Lu2Fe3Co4B3 (P6/mmm)

The starting structure is that of Tm2Co7B3 (P6/mmm), with the Co on one of its sites replaced by Fe, and Tm replaced by Lu.

Method
VASP relaxed the atoms and the lattice in PBE, with PBE PAW potentials (B, Fe_pv, Co, Lu_3), a 520 eV cutoff, Gaussian smearing of 0.1 eV and 6×6×2 k-points along the computed cell's own vectors. The spins are collinear and spin–orbit coupling is left out, so no moment has an orbital part. An atom's moment is the part within a sphere round it, so the atoms' moments needn't add up to the cell's. In a test, such moments on V to Ni lay typically 0.2 to 0.4 μB from measured ordered moments. In a test, a search of spin orders like the one below ended with antiparallel spins for three in four known antiferromagnets, and with parallel ones for seven in eight ferromagnets.

Computing times, on virtual CPUs of a shared Intel Xeon server
Method | k-points | Work | Runs | Total CPU time
PBE (VASP) | 6×6×2 | 1 cell of 24 atoms, relaxed | 5 | 19 h
A total includes any relaxation, mostly from another method's geometry, and further runs for band edges, spin states, other properties or references, whose cells and meshes can differ.

The PBE formation energy is against the pure elements, each relaxed by the same method, and has no fitted corrections. In a test on known compounds, such values lay typically 0.05 eV per atom from measured enthalpies, and over 0.18 in one case of ten. It doesn't show whether the crystal is stable against other compounds.

Results
Property | Method and value
Net spin moment of the 24-atom cell | PBE gives 14.23 μB
Formation energy | PBE gives −0.409 eV/atom
Volume | PBE gives 11.55 Å³ per atom

In PBE the state given has parallel spins, and no gap or one of under 0.1 eV. Its spins started with sizes of 3 μB on Fe and 2.5 μB on Co. The crystal was first relaxed from a start with parallel spins, and one other pattern of signs was then tried at that geometry. The first state is the one given. The other had antiparallel spins that don't cancel, with a net moment of 10.14 μB for this cell, and lay 38 meV per atom of Co or Fe above it. An order that wasn't tried may lie lower. The relaxation kept the symmetry of the atoms and their starting spins. Any distortions of under 0.02 Å were then averaged out.

Structure
The crystal is hexagonal (P6/mmm). Its 24-atom cell in POSCAR format:
Lu2Fe3Co4B3
1.0
4.9812 0 0
-2.4906 4.3138 0
0 0 12.898
B Fe Co Lu
6 6 8 4
Direct
0.3333 0.6667 0.5
0.6667 0.3333 0.5
0.3333 0.6667 0.7284
0.6667 0.3333 0.7284
0.6667 0.3333 0.2716
0.3333 0.6667 0.2716
0.5 0 0.8454
0 0.5 0.8454
0.5 0.5 0.8454
0.5 0 0.1546
0 0.5 0.1546
0.5 0.5 0.1546
0.3333 0.6667 0
0.6667 0.3333 0
0.5 0 0.6142
0 0.5 0.6142
0.5 0.5 0.6142
0.5 0 0.3858
0 0.5 0.3858
0.5 0.5 0.3858
0 0 0
0 0 0.5
0 0 0.7334
0 0 0.2666

Spin moments in μB, in the same order of atoms:
PBE: −0.01 −0.01 −0.06 −0.06 −0.06 −0.06 1.92 1.92 1.92 1.92 1.92 1.92 1.58 1.58 0.13 0.13 0.13 0.13 0.13 0.13 −0.30 0.00 −0.18 −0.18